Relaxed structures: In2PAs

In In2PAs, one P atom in 12 (site 1 of 4) was replaced by C, Si or S. All runs used one cell of 48 atoms, in which the atoms and the lattice relaxed.

In2PAs (R3m), relaxed in r2SCAN:
{"group": "R3m", "cell": {"a": 4.247, "c": 83.263}, "sites": [["As", "3a", 0, 0, 0.0314], ["As", "3a", 0, 0, 0.2814], ["As", "3a", 0, 0, 0.7814], ["As", "3a", 0, 0, 0.9053], ["In", "3a", 0, 0, 0.1258], ["In", "3a", 0, 0, 0.2497], ["In", "3a", 0, 0, 0.3758], ["In", "3a", 0, 0, 0.4997], ["In", "3a", 0, 0, 0.6258], ["In", "3a", 0, 0, 0.7497], ["In", "3a", 0, 0, 0.8736], ["In", "3a", 0, 0, 0.9997], ["P", "3a", 0, 0, 0.1566], ["P", "3a", 0, 0, 0.4066], ["P", "3a", 0, 0, 0.5305], ["P", "3a", 0, 0, 0.6566]]}

C substituting for P (site 1 of 4) in In2PAs (R3m), 1 in 12, relaxed in r2SCAN:
48
Lattice="6.3247 -3.6516 -0.0019 6.3264 3.6544 -0.001 -2.1146 1.2209 27.6359" pbc="T T T"
In 4.22 0.016 0.061
In 8.45 -0.008 0.06
In 6.315 3.645 0.061
As 8.477 -0.023 2.685
As 4.217 0.052 2.686
As 6.282 3.629 2.686
In 2.11 -1.218 3.597
In 6.327 -1.217 3.596
In 4.219 2.436 3.86
P 2.106 -1.215 6.128
P 6.322 -1.215 6.127
C 4.215 2.438 6.069
In 10.541 0.937 6.727
In 2.353 1.361 6.729
In 6.079 1.362 6.728
As 2.114 1.227 9.407
As 6.312 1.227 9.406
As 10.538 1.211 9.405
In -0.002 0.002 10.356
In 4.214 0.002 10.355
In 8.431 0.004 10.355
P 0 0.006 12.925
P 4.211 -0.002 12.924
P 8.423 0.008 12.924
In 6.32 -1.214 13.749
In 4.213 2.439 13.735
In 2.103 -1.214 13.75
P 2.103 -1.214 16.319
P 6.32 -1.214 16.318
P 4.213 2.439 16.308
In 2.106 1.222 17.139
In 6.32 1.222 17.138
In 10.538 1.22 17.137
As 2.105 1.223 19.782
As 6.322 1.221 19.781
As 10.537 1.221 19.78
In -0.003 0.002 20.718
In 4.213 0.003 20.717
In 8.43 0.004 20.724
As -0.005 0.003 23.351
As 4.212 0.004 23.35
As 8.429 0.005 23.36
In 2.104 -1.211 24.302
In 6.318 -1.216 24.301
In 4.217 2.437 24.301
P 2.104 -1.203 26.852
P 6.311 -1.219 26.851
P 4.222 2.433 26.851

C substituting for P (site 1 of 4) in In2PAs (R3m), 1 in 12, relaxed in PBEsol (doubtful: it relaxed to a cell whose proportions differ from the given one's by over 8%):
48
Lattice="6.2946 -3.6342 -0.0017 6.2959 3.6364 -0.0008 -2.1037 1.2146 27.5262" pbc="T T T"
In 4.199 0.015 0.064
In 8.409 -0.008 0.063
In 6.284 3.627 0.064
As 8.438 -0.024 2.678
As 4.197 0.053 2.679
As 6.251 3.611 2.679
In 2.1 -1.212 3.591
In 6.296 -1.212 3.59
In 4.198 2.424 3.849
C 4.195 2.425 6.046
P 2.096 -1.21 6.114
P 6.293 -1.21 6.114
In 10.491 0.93 6.693
In 2.344 1.355 6.695
In 6.048 1.356 6.694
As 2.102 1.219 9.361
As 6.285 1.219 9.361
As 10.488 1.207 9.359
In 4.194 0.004 10.316
In 8.393 0.002 10.316
In 6.292 3.637 10.316
P 0.001 0.006 12.872
P 4.192 -0.003 12.871
P 8.384 0.007 12.871
In 2.094 -1.209 13.693
In 6.291 -1.208 13.693
In 4.193 2.426 13.677
P 2.094 -1.208 16.25
P 6.29 -1.208 16.249
P 4.193 2.426 16.238
In 2.097 1.216 17.064
In 6.29 1.216 17.063
In 10.488 1.213 17.062
As 2.095 1.217 19.698
As 6.293 1.215 19.697
As 10.487 1.214 19.696
In -0.003 0.002 20.636
In 4.194 0.002 20.635
In 8.39 0.004 20.644
As -0.004 0.003 23.258
As 4.193 0.003 23.257
As 8.389 0.004 23.268
In 2.095 -1.205 24.214
In 6.288 -1.211 24.213
In 4.197 2.424 24.213
P 6.281 -1.214 26.75
P 4.203 2.421 26.75
P 2.094 -1.198 26.751

Si substituting for P (site 1 of 4) in In2PAs (R3m), 1 in 12, relaxed in r2SCAN:
48
Lattice="6.3763 -3.6814 -0.0007 6.3771 3.6828 -0.0004 -2.1278 1.2285 27.7727" pbc="T T T"
As 0.004 0.002 2.6
As 4.252 -0.004 2.6
As 8.5 0.002 2.6
In 2.126 -1.228 3.557
In 6.378 -1.227 3.557
In 4.253 2.454 3.551
P 2.125 -1.227 6.118
P 6.376 -1.226 6.118
Si 4.25 2.456 6.11
In 2.13 1.23 6.905
In 6.373 1.23 6.904
In 10.628 1.224 6.904
As 4.249 -2.434 9.571
As 2.107 1.219 9.572
As 6.391 1.22 9.571
In 4.249 0.018 10.491
In 8.515 -0.006 10.49
In 6.361 3.676 10.491
P 4.248 0.006 13.062
P 8.503 0.001 13.061
P 6.371 3.682 13.062
In 2.123 -1.226 13.862
In 6.374 -1.225 13.861
In 4.249 2.457 13.874
P 2.123 -1.226 16.433
P 6.374 -1.225 16.433
P 4.249 2.457 16.442
In 4.249 -2.451 17.243
In 2.122 1.228 17.243
In 6.376 1.229 17.243
As 4.25 -2.452 19.888
As 2.123 1.228 19.888
As 6.375 1.229 19.888
In -0.002 0.001 20.807
In 4.25 0.002 20.806
In 8.501 0.002 20.802
As -0.002 0.001 23.444
As 4.25 0.001 23.443
As 8.501 0.002 23.438
In 6.377 -1.225 24.364
In 4.249 2.457 24.365
In 8.501 2.455 24.364
P 6.381 -1.223 26.919
P 4.245 2.459 26.92
P 8.501 2.45 26.919
In 4.257 -2.45 27.741
In 2.125 1.22 27.741
In 6.369 1.233 27.741

Si substituting for P (site 1 of 4) in In2PAs (R3m), 1 in 12, relaxed in PBEsol (doubtful: it relaxed to a cell whose proportions differ from the given one's by over 8%):
48
Lattice="6.3489 -3.6655 -0.0002 6.3498 3.6671 -0.0001 -2.117 1.2223 27.6412" pbc="T T T"
As 0.003 0.001 2.592
As 4.233 -0.002 2.592
As 8.464 0.002 2.592
In 2.117 -1.222 3.546
In 6.35 -1.222 3.546
In 4.234 2.444 3.54
P 2.116 -1.222 6.094
P 6.349 -1.221 6.094
Si 4.233 2.445 6.09
In 2.118 1.223 6.866
In 6.349 1.223 6.866
In 10.583 1.222 6.866
As 4.231 -2.423 9.521
As 2.098 1.213 9.522
As 6.365 1.214 9.521
In 4.232 0.018 10.442
In 8.48 -0.007 10.442
In 6.334 3.659 10.442
P 4.231 0.006 13
P 8.468 0 12.999
P 6.345 3.666 13
In 2.115 -1.221 13.792
In 6.348 -1.221 13.792
In 4.232 2.445 13.806
P 2.115 -1.221 16.352
P 6.348 -1.22 16.352
P 4.232 2.446 16.362
In 4.232 -2.441 17.155
In 2.114 1.222 17.155
In 6.35 1.223 17.155
As 4.233 -2.442 19.79
As 2.116 1.222 19.79
As 6.348 1.223 19.79
In -0.001 0 20.708
In 4.233 0.001 20.708
In 8.466 0.001 20.703
As 0 0 23.334
As 4.233 0.001 23.334
As 8.466 0.001 23.328
In 6.351 -1.22 24.255
In 4.232 2.446 24.255
In 8.466 2.443 24.255
P 6.355 -1.218 26.797
P 4.227 2.448 26.798
P 8.466 2.439 26.797
In 4.24 -2.439 27.611
In 2.117 1.214 27.611
In 6.343 1.227 27.612

S substituting for P (site 1 of 4) in In2PAs (R3m), 1 in 12, relaxed in r2SCAN:
48
Lattice="6.3923 -3.6906 -0.0046 6.4006 3.7049 -0.0023 -2.1457 1.2388 27.7302" pbc="T T T"
As 0.007 0.005 2.607
As 4.263 -0.004 2.605
As 8.52 0.014 2.603
In 4.27 2.468 3.443
In 2.132 -1.231 3.511
In 6.397 -1.226 3.508
P 6.394 -1.223 6.072
S 4.267 2.47 6.083
P 8.529 2.474 6.072
In 4.266 -2.397 6.936
In 2.081 1.199 6.938
In 6.458 1.205 6.939
As 10.65 1.234 9.56
As 2.136 1.251 9.565
As 6.37 1.256 9.563
In 0.003 0.013 10.496
In 4.254 -0.004 10.493
In 8.507 0.022 10.49
P -0.011 0.009 13.046
P 4.251 0.01 13.044
P 8.513 0.018 13.041
In 6.385 -1.219 13.848
In 4.256 2.476 13.843
In 2.12 -1.224 13.851
P 2.118 -1.223 16.413
P 6.383 -1.218 16.41
P 4.254 2.477 16.408
In 2.124 1.241 17.215
In 6.387 1.246 17.213
In 10.652 1.249 17.211
As 4.249 -2.454 19.858
As 2.121 1.242 19.861
As 6.385 1.247 19.859
In -0.009 0.006 20.769
In 4.255 0.01 20.767
In 8.519 0.015 20.765
As -0.013 0.007 23.413
As 4.251 0.012 23.411
As 8.516 0.017 23.41
In 2.121 -1.224 24.32
In 6.385 -1.22 24.318
In 4.257 2.476 24.32
P 2.119 -1.222 26.893
P 6.382 -1.219 26.891
P 4.256 2.476 26.893
In 2.124 1.242 27.664
In 6.391 1.244 27.663
In 4.259 4.939 27.664

S substituting for P (site 1 of 4) in In2PAs (R3m), 1 in 12, relaxed in PBEsol (doubtful: it relaxed to a cell whose proportions differ from the given one's by over 8%):
48
Lattice="6.3667 -3.6758 -0.0043 6.3729 3.6867 -0.0021 -2.1361 1.2333 27.5982" pbc="T T T"
As 0.005 0.006 2.594
As 4.244 -0.004 2.592
As 8.484 0.013 2.59
In 4.249 2.457 3.435
In 2.122 -1.225 3.492
In 6.369 -1.222 3.49
P 6.367 -1.219 6.042
P 8.492 2.462 6.042
S 4.247 2.459 6.062
In 4.246 -2.387 6.906
In 2.07 1.196 6.908
In 6.428 1.2 6.908
As 2.132 1.244 9.524
As 6.345 1.248 9.522
As 10.609 1.222 9.519
In 4.24 -0.009 10.448
In 8.472 0.019 10.445
In 0.008 0.012 10.45
P -0.008 0.007 12.988
P 4.236 0.007 12.986
P 8.48 0.015 12.984
In 2.114 -1.221 13.784
In 6.361 -1.217 13.782
In 4.241 2.462 13.775
P 2.112 -1.219 16.334
P 6.358 -1.216 16.332
P 4.238 2.464 16.327
In 2.117 1.234 17.125
In 6.362 1.238 17.123
In 10.609 1.24 17.12
As 4.233 -2.444 19.758
As 2.113 1.236 19.76
As 6.359 1.239 19.758
In -0.009 0.005 20.667
In 4.237 0.009 20.665
In 8.484 0.013 20.665
As -0.013 0.007 23.3
As 4.234 0.011 23.298
As 8.48 0.015 23.299
In 2.112 -1.218 24.208
In 6.358 -1.216 24.206
In 4.239 2.463 24.207
P 2.109 -1.216 26.767
P 6.354 -1.215 26.765
P 4.238 2.464 26.767
In 2.114 1.238 27.531
In 6.364 1.237 27.53
In 10.604 1.24 27.527
